Relaxed structures: Au4In7Pd

In Au4In7Pd, every Pd atom was replaced by Cu, Sn or Sb. Each began in the structure of Au4In7Pd, and the atoms and the lattice relaxed within its symmetry.

Au4In7Pd (P-43m), relaxed in AM05 (VASP):
{"group": "P-43m", "cell": {"a": 6.458}, "sites": [["Au", "4e", 0.2482, 0.2482, 0.2482], ["In", "1b", 0.5, 0.5, 0.5], ["In", "3c", 0, 0.5, 0.5], ["In", "3d", 0, 0, 0.5], ["Pd", "1a", 0, 0, 0]]}

Au4In7Pd (P-43m), relaxed in MS-PBEl (VASP):
{"group": "P-43m", "cell": {"a": 6.48}, "sites": [["Au", "4e", 0.2487, 0.2487, 0.2487], ["In", "1b", 0.5, 0.5, 0.5], ["In", "3c", 0, 0.5, 0.5], ["In", "3d", 0, 0, 0.5], ["Pd", "1a", 0, 0, 0]]}

Au4In7Pd (P-43m), relaxed in r2SCAN+SOC (our DFT code):
{"group": "P-43m", "cell": {"a": 6.479}, "sites": [["Au", "4e", 0.2497, 0.2497, 0.2497], ["In", "1b", 0.5, 0.5, 0.5], ["In", "3c", 0, 0.5, 0.5], ["In", "3d", 0, 0, 0.5], ["Pd", "1a", 0, 0, 0]]}

Au4In7Cu (P-43m), relaxed in PBEsol (our DFT code):
{"group": "P-43m", "cell": {"a": 6.446}, "sites": [["Au", "4e", 0.243, 0.243, 0.243], ["Cu", "1a", 0, 0, 0], ["In", "1b", 0.5, 0.5, 0.5], ["In", "3c", 0, 0.5, 0.5], ["In", "3d", 0, 0, 0.5]]}

Au4In7Cu (P-43m), relaxed in AM05 (VASP):
{"group": "P-43m", "cell": {"a": 6.446}, "sites": [["Au", "4e", 0.2433, 0.2433, 0.2433], ["Cu", "1a", 0, 0, 0], ["In", "1b", 0.5, 0.5, 0.5], ["In", "3c", 0, 0.5, 0.5], ["In", "3d", 0, 0, 0.5]]}

Au4In7Cu (P-43m), relaxed in MS-PBEl (VASP):
{"group": "P-43m", "cell": {"a": 6.459}, "sites": [["Au", "4e", 0.2444, 0.2444, 0.2444], ["Cu", "1a", 0, 0, 0], ["In", "1b", 0.5, 0.5, 0.5], ["In", "3c", 0, 0.5, 0.5], ["In", "3d", 0, 0, 0.5]]}

Au4In7Cu (P-43m), relaxed in r2SCAN+SOC (our DFT code):
{"group": "P-43m", "cell": {"a": 6.459}, "sites": [["Au", "4e", 0.2444, 0.2444, 0.2444], ["Cu", "1a", 0, 0, 0], ["In", "1b", 0.5, 0.5, 0.5], ["In", "3c", 0, 0.5, 0.5], ["In", "3d", 0, 0, 0.5]]}

Au4In7Cu (P-43m), relaxed in HSE06 (our DFT code):
{"group": "P-43m", "cell": {"a": 6.496}, "sites": [["Au", "4e", 0.2459, 0.2459, 0.2459], ["Cu", "1a", 0, 0, 0], ["In", "1b", 0.5, 0.5, 0.5], ["In", "3c", 0, 0.5, 0.5], ["In", "3d", 0, 0, 0.5]]}

Au4In7Sn (P-43m), relaxed in r2SCAN (our DFT code):
{"group": "P-43m", "cell": {"a": 6.582}, "sites": [["Au", "4e", 0.2512, 0.2512, 0.2512], ["In", "1b", 0.5, 0.5, 0.5], ["In", "3c", 0, 0.5, 0.5], ["In", "3d", 0, 0, 0.5], ["Sn", "1a", 0, 0, 0]]}

Au4In7Sn (P-43m), relaxed in PBEsol (our DFT code):
{"group": "P-43m", "cell": {"a": 6.549}, "sites": [["Au", "4e", 0.2508, 0.2508, 0.2508], ["In", "1b", 0.5, 0.5, 0.5], ["In", "3c", 0, 0.5, 0.5], ["In", "3d", 0, 0, 0.5], ["Sn", "1a", 0, 0, 0]]}

Au4In7Sn (P-43m), relaxed in AM05 (VASP):
{"group": "P-43m", "cell": {"a": 6.548}, "sites": [["Au", "4e", 0.2504, 0.2504, 0.2504], ["In", "1b", 0.5, 0.5, 0.5], ["In", "3c", 0, 0.5, 0.5], ["In", "3d", 0, 0, 0.5], ["Sn", "1a", 0, 0, 0]]}

Au4In7Sn (P-43m), relaxed in MS-PBEl (VASP):
{"group": "P-43m", "cell": {"a": 6.565}, "sites": [["Au", "4e", 0.2506, 0.2506, 0.2506], ["In", "1b", 0.5, 0.5, 0.5], ["In", "3c", 0, 0.5, 0.5], ["In", "3d", 0, 0, 0.5], ["Sn", "1a", 0, 0, 0]]}

Au4In7Sn (P-43m), relaxed in r2SCAN+SOC (our DFT code):
{"group": "P-43m", "cell": {"a": 6.559}, "sites": [["Au", "4e", 0.2512, 0.2512, 0.2512], ["In", "1b", 0.5, 0.5, 0.5], ["In", "3c", 0, 0.5, 0.5], ["In", "3d", 0, 0, 0.5], ["Sn", "1a", 0, 0, 0]]}

Au4In7Sn (P-43m), relaxed in HSE06 (our DFT code):
{"group": "P-43m", "cell": {"a": 6.591}, "sites": [["Au", "4e", 0.2509, 0.2509, 0.2509], ["In", "1b", 0.5, 0.5, 0.5], ["In", "3c", 0, 0.5, 0.5], ["In", "3d", 0, 0, 0.5], ["Sn", "1a", 0, 0, 0]]}

Au4In7Sb (P-43m), relaxed in PBEsol (our DFT code):
{"group": "P-43m", "cell": {"a": 6.574}, "sites": [["Au", "4e", 0.2525, 0.2525, 0.2525], ["In", "1b", 0.5, 0.5, 0.5], ["In", "3c", 0, 0.5, 0.5], ["In", "3d", 0, 0, 0.5], ["Sb", "1a", 0, 0, 0]]}

Au4In7Sb (P-43m), relaxed in AM05 (VASP):
{"group": "P-43m", "cell": {"a": 6.574}, "sites": [["Au", "4e", 0.2523, 0.2523, 0.2523], ["In", "1b", 0.5, 0.5, 0.5], ["In", "3c", 0, 0.5, 0.5], ["In", "3d", 0, 0, 0.5], ["Sb", "1a", 0, 0, 0]]}

Au4In7Sb (P-43m), relaxed in MS-PBEl (VASP):
{"group": "P-43m", "cell": {"a": 6.592}, "sites": [["Au", "4e", 0.252, 0.252, 0.252], ["In", "1b", 0.5, 0.5, 0.5], ["In", "3c", 0, 0.5, 0.5], ["In", "3d", 0, 0, 0.5], ["Sb", "1a", 0, 0, 0]]}

Au4In7Sb (P-43m), relaxed in r2SCAN+SOC (our DFT code):
{"group": "P-43m", "cell": {"a": 6.592}, "sites": [["Au", "4e", 0.2534, 0.2534, 0.2534], ["In", "1b", 0.5, 0.5, 0.5], ["In", "3c", 0, 0.5, 0.5], ["In", "3d", 0, 0, 0.5], ["Sb", "1a", 0, 0, 0]]}

Au4In7Sb (P-43m), relaxed in HSE06 (our DFT code):
{"group": "P-43m", "cell": {"a": 6.622}, "sites": [["Au", "4e", 0.2527, 0.2527, 0.2527], ["In", "1b", 0.5, 0.5, 0.5], ["In", "3c", 0, 0.5, 0.5], ["In", "3d", 0, 0, 0.5], ["Sb", "1a", 0, 0, 0]]}
